Relaxed structures: AcAlS3

In AcAlS3, one S atom in 18 (next to 2 Al) was replaced by Cl, As or Te. All runs used one cell of 30 atoms, in which the atoms and the lattice relaxed.

AcAlS3 (C2/m), relaxed in r2SCAN:
{"group": "C2/m", "cell": {"a": 12.124, "b": 8.988, "c": 4.521, "beta": 91.23}, "sites": [["Ac", "4i", 0.2235, 0.5, 0.742], ["Al", "4g", 0, 0.175, 0], ["S", "4i", 0.101, 0, 0.7603], ["S", "8j", 0.132, 0.2999, 0.2387]]}

AcAlS3 (C2/m), relaxed in PBEsol:
{"group": "C2/m", "cell": {"a": 12.052, "b": 8.881, "c": 4.445, "beta": 91.02}, "sites": [["Ac", "4i", 0.2248, 0.5, 0.7454], ["Al", "4g", 0, 0.1769, 0], ["S", "4i", 0.1013, 0, 0.7534], ["S", "8j", 0.1341, 0.3004, 0.2442]]}

AcAlS3 (C2/m), relaxed in r2SCAN+rVV10:
{"group": "C2/m", "cell": {"a": 12.032, "b": 8.966, "c": 4.499, "beta": 90.94}, "sites": [["Ac", "4i", 0.2222, 0.5, 0.7437], ["Al", "4g", 0, 0.1749, 0], ["S", "4i", 0.1018, 0, 0.7581], ["S", "8j", 0.1317, 0.2999, 0.2421]]}

Cl substituting for S (next to 2 Al) in AcAlS3 (C2/m), 1 in 18, relaxed in r2SCAN:
30
Lattice="6.2154 4.5015 -4.4536 6.2154 -4.5015 -4.4536 -5.9006 4.5015 -8.954" pbc="T T T"
S 5.312 4.502 -16.746
Ac 3.079 4.502 -14.574
Al 6.325 2.818 -13.24
S 8.061 1.84 -12.344
S 1.906 2.674 -12.324
S 5.168 4.502 -12.304
S 1.906 6.329 -12.324
Ac 9.144 0 -10.054
Ac 2.999 4.502 -10.103
Cl 1.405 0 -9.963
S 4.748 1.795 -10.044
S -1.369 2.704 -10.02
S -1.369 6.299 -10.02
Al 6.323 2.934 -8.951
Al 0.109 1.683 -8.786
S 7.896 -1.798 -7.864
S 7.896 1.798 -7.864
S 1.845 2.661 -7.891
S 5.066 4.502 -7.869
Ac -2.594 4.502 -7.842
Ac 3.636 0 -7.745
S 1.366 0 -5.589
S -1.467 2.706 -5.59
S 4.636 -1.804 -5.526
S 4.636 1.804 -5.526
Al 6.222 -2.933 -4.463
Al 0.107 1.568 -4.497
Al 6.222 2.933 -4.463
Ac 3.396 0 -3.329
S 1.242 0 -1.111

Cl substituting for S (next to 2 Al) in AcAlS3 (C2/m), 1 in 18, relaxed in PBEsol:
30
Lattice="6.1671 4.4507 -4.3533 6.1671 -4.4507 -4.3533 -5.8889 4.4507 -8.7998" pbc="T T T"
S 5.236 4.451 -16.387
Ac 3.044 4.451 -14.269
Al 6.242 2.759 -12.933
S 8.018 1.817 -12.059
S 1.878 2.65 -12.066
S 1.878 6.251 -12.066
S 5.087 4.451 -12.012
S 4.686 1.775 -9.89
S -1.405 2.676 -9.855
Ac 2.957 4.451 -9.887
S -1.405 6.225 -9.855
Cl 1.361 0 -9.769
Ac 9.079 0 -9.821
Al 6.268 2.887 -8.77
Al 0.075 1.692 -8.58
S 7.853 -1.777 -7.666
S 7.853 1.777 -7.666
S 1.851 2.634 -7.706
Ac -2.635 4.451 -7.715
S 5.009 4.451 -7.685
Ac 3.579 0 -7.626
S 1.358 0 -5.516
S -1.481 2.676 -5.537
S 4.569 -1.78 -5.444
S 4.569 1.78 -5.444
Al 6.172 -2.884 -4.374
Al 0.101 1.563 -4.417
Al 6.172 2.884 -4.374
Ac 3.366 0 -3.276
S 1.233 0 -1.13

Cl substituting for S (next to 2 Al) in AcAlS3 (C2/m), 1 in 18, relaxed in r2SCAN+rVV10:
30
Lattice="6.158 4.4904 -4.4132 6.158 -4.4904 -4.4132 -5.8818 4.4904 -8.9224" pbc="T T T"
S 5.217 4.49 -16.632
Ac 3.001 4.49 -14.477
Al 6.242 2.809 -13.147
S 7.972 1.838 -12.241
S 1.852 2.667 -12.237
S 5.086 4.49 -12.214
S 1.852 6.314 -12.237
Ac 9.033 0 -9.968
S 4.695 1.791 -10
S -1.379 2.697 -9.985
Ac 2.932 4.49 -10.033
S -1.379 6.284 -9.985
Cl 1.376 0 -9.91
Al 6.254 2.927 -8.889
Al 0.084 1.681 -8.734
S 7.81 -1.793 -7.784
S 7.81 1.793 -7.784
S 1.814 2.653 -7.828
Ac -2.59 4.49 -7.814
S 4.998 4.49 -7.808
Ac 3.608 0 -7.709
S 1.355 0 -5.566
S -1.463 2.7 -5.587
S 4.59 -1.8 -5.499
S 4.59 1.8 -5.499
Al 0.096 1.564 -4.476
Al 6.163 -2.926 -4.423
Al 6.163 2.926 -4.423
Ac 3.38 0 -3.309
S 1.236 0 -1.112

As substituting for S (next to 2 Al) in AcAlS3 (C2/m), 1 in 18, spin-polarized, relaxed in r2SCAN:
30
Lattice="6.249 4.4942 -4.5691 6.249 -4.4942 -4.5691 -5.8172 4.4942 -9.0265" pbc="T T T"
S 5.545 4.494 -16.999
Ac 3.221 4.494 -14.786
Al 0.482 1.586 -13.609
Al 6.491 2.902 -13.614
Al 0.482 7.402 -13.609
S 2.054 2.732 -12.573
S 2.054 6.257 -12.573
S 8.096 1.797 -12.525
S 5.255 4.494 -12.5
As 1.455 0 -10.4
Ac 9.189 0 -10.282
Ac 3.042 4.494 -10.243
S 4.778 1.794 -10.126
S -1.333 2.712 -10.137
S -1.333 6.277 -10.137
Al 6.389 2.919 -9.097
Al 0.242 1.592 -9.045
S 7.986 -1.791 -8.044
S 7.986 1.791 -8.044
S 1.847 2.698 -7.955
S 5.14 4.494 -8.008
Ac 3.608 0 -7.881
Ac -2.403 4.494 -7.902
S 4.664 -1.816 -5.619
S 1.392 0 -5.612
S 4.664 1.816 -5.619
S -1.471 2.7 -5.557
Al 0.14 1.575 -4.528
Ac 3.465 0 -3.371
S 1.269 0 -1.101

As substituting for S (next to 2 Al) in AcAlS3 (C2/m), 1 in 18, spin-polarized, relaxed in PBEsol:
30
Lattice="6.2047 4.4387 -4.4903 6.2047 -4.4387 -4.4903 -5.7866 4.4387 -8.8853" pbc="T T T"
S 5.51 4.439 -16.679
Ac 3.209 4.439 -14.537
Al 0.477 1.586 -13.392
Al 6.437 2.858 -13.383
Al 0.477 7.291 -13.392
S 8.049 1.765 -12.284
S 2.072 2.698 -12.349
S 5.2 4.439 -12.255
S 2.072 6.179 -12.349
As 1.426 0 -10.28
Ac 9.143 0 -10.092
Ac 3.017 4.439 -10.053
S 4.697 1.768 -9.973
S -1.353 2.68 -10.006
S -1.353 6.198 -10.006
Al 0.233 1.581 -8.893
Al 6.335 2.865 -8.947
S 7.955 -1.765 -7.889
S 7.955 1.765 -7.889
Ac 3.543 0 -7.767
S 1.845 2.674 -7.793
Ac -2.396 4.439 -7.797
S 5.094 4.439 -7.843
S 1.377 0 -5.551
S 4.607 -1.787 -5.544
S 4.607 1.787 -5.544
S -1.508 2.671 -5.482
Al 0.13 1.574 -4.457
Ac 3.425 0 -3.331
S 1.27 0 -1.113

As substituting for S (next to 2 Al) in AcAlS3 (C2/m), 1 in 18, spin-polarized, relaxed in r2SCAN+rVV10:
30
Lattice="6.1844 4.484 -4.5312 6.1844 -4.484 -4.5312 -5.793 4.484 -9.0006" pbc="T T T"
S 5.445 4.484 -16.898
Ac 3.143 4.484 -14.706
Al 0.443 1.582 -13.548
Al 6.4 2.898 -13.528
Al 0.443 7.386 -13.548
S 2.002 2.725 -12.497
S 2.002 6.244 -12.497
S 7.984 1.789 -12.423
S 5.165 4.484 -12.415
As 1.427 0 -10.355
Ac 9.072 0 -10.2
Ac 2.964 4.484 -10.177
S 4.708 1.791 -10.079
S -1.338 2.704 -10.115
S -1.338 6.264 -10.115
Al 0.216 1.586 -8.997
Al 6.308 2.912 -9.038
S 7.893 -1.788 -7.97
S 7.893 1.788 -7.97
S 1.8 2.695 -7.892
Ac -2.379 4.484 -7.883
S 5.062 4.484 -7.948
Ac 3.566 0 -7.842
S 4.614 -1.811 -5.598
S 1.374 0 -5.592
S 4.614 1.811 -5.598
S -1.477 2.693 -5.548
Al 0.124 1.572 -4.507
Ac 3.445 0 -3.357
S 1.269 0 -1.103

Te substituting for S (next to 2 Al) in AcAlS3 (C2/m), 1 in 18, relaxed in r2SCAN:
30
Lattice="6.2423 4.5176 -4.585 6.2423 -4.5176 -4.585 -5.8488 4.5176 -9.1107" pbc="T T T"
S 5.353 4.518 -17.26
Ac 3.179 4.518 -14.911
Al 6.419 2.857 -13.573
S 2.012 2.738 -12.686
S 2.012 6.297 -12.686
S 8.07 1.777 -12.575
S 5.199 4.518 -12.567
Te 1.532 0 -10.396
Ac 9.137 0 -10.332
Ac 3.006 4.518 -10.315
S 4.786 1.818 -10.217
S -1.337 2.716 -10.216
S -1.337 6.319 -10.216
Al 6.376 2.948 -9.159
Al 0.176 1.661 -8.988
S 7.954 -1.813 -8.076
S 7.954 1.813 -8.076
S 5.115 4.518 -8.072
S 1.828 2.741 -7.99
Ac -2.382 4.518 -8.03
Ac 3.693 0 -7.909
S 1.398 0 -5.66
S 4.654 -1.809 -5.643
S 4.654 1.809 -5.643
S -1.456 2.7 -5.632
Al 6.265 -2.937 -4.601
Al 0.134 1.569 -4.574
Al 6.265 2.937 -4.601
Ac 3.452 0 -3.404
S 1.273 0 -1.091

Te substituting for S (next to 2 Al) in AcAlS3 (C2/m), 1 in 18, relaxed in PBEsol:
30
Lattice="6.1982 4.4568 -4.5004 6.1982 -4.4568 -4.5004 -5.8302 4.4568 -8.9736" pbc="T T T"
S 5.286 4.457 -16.944
Ac 3.161 4.457 -14.659
Al 0.393 1.577 -13.484
Al 0.393 7.336 -13.484
Al 6.352 2.803 -13.319
S 2.02 2.7 -12.459
S 2.02 6.213 -12.459
S 8.041 1.758 -12.336
S 5.129 4.457 -12.312
Te 1.485 0 -10.255
Ac 9.087 0 -10.136
S 4.711 1.785 -10.072
S -1.36 2.682 -10.084
Ac 2.973 4.457 -10.127
S -1.36 6.231 -10.084
Al 6.322 2.892 -9.01
Al 0.153 1.653 -8.819
S 7.916 -1.783 -7.913
S 7.916 1.783 -7.913
Ac -2.401 4.457 -7.923
S 5.064 4.457 -7.911
Ac 3.636 0 -7.792
S 1.843 2.699 -7.836
S 4.593 -1.779 -5.56
S 1.387 0 -5.604
S 4.593 1.779 -5.56
S -1.487 2.672 -5.572
Al 0.124 1.565 -4.51
Ac 3.407 0 -3.353
S 1.266 0 -1.102

Te substituting for S (next to 2 Al) in AcAlS3 (C2/m), 1 in 18, relaxed in r2SCAN+rVV10:
30
Lattice="6.1798 4.5067 -4.5448 6.1798 -4.5067 -4.5448 -5.827 4.5067 -9.081" pbc="T T T"
S 5.254 4.507 -17.148
Ac 3.103 4.507 -14.824
Al 0.377 1.577 -13.641
Al 0.377 7.437 -13.641
Al 6.327 2.853 -13.48
S 1.962 2.731 -12.604
S 1.962 6.283 -12.604
S 7.967 1.773 -12.473
S 5.107 4.507 -12.475
Te 1.498 0 -10.345
Ac 9.022 0 -10.246
S 4.721 1.814 -10.169
S -1.343 2.708 -10.189
Ac 2.927 4.507 -10.247
S -1.343 6.305 -10.189
Al 6.299 2.943 -9.099
Al 0.147 1.654 -8.935
S 7.86 -1.808 -7.998
S 7.86 1.808 -7.998
Ac -2.362 4.507 -8.004
S 5.039 4.507 -8.009
Ac 3.659 0 -7.868
S 1.787 2.734 -7.928
S 4.604 -1.806 -5.615
S 1.383 0 -5.64
S 4.604 1.806 -5.615
S -1.458 2.693 -5.624
Al 0.119 1.564 -4.554
Ac 3.431 0 -3.384
S 1.272 0 -1.092
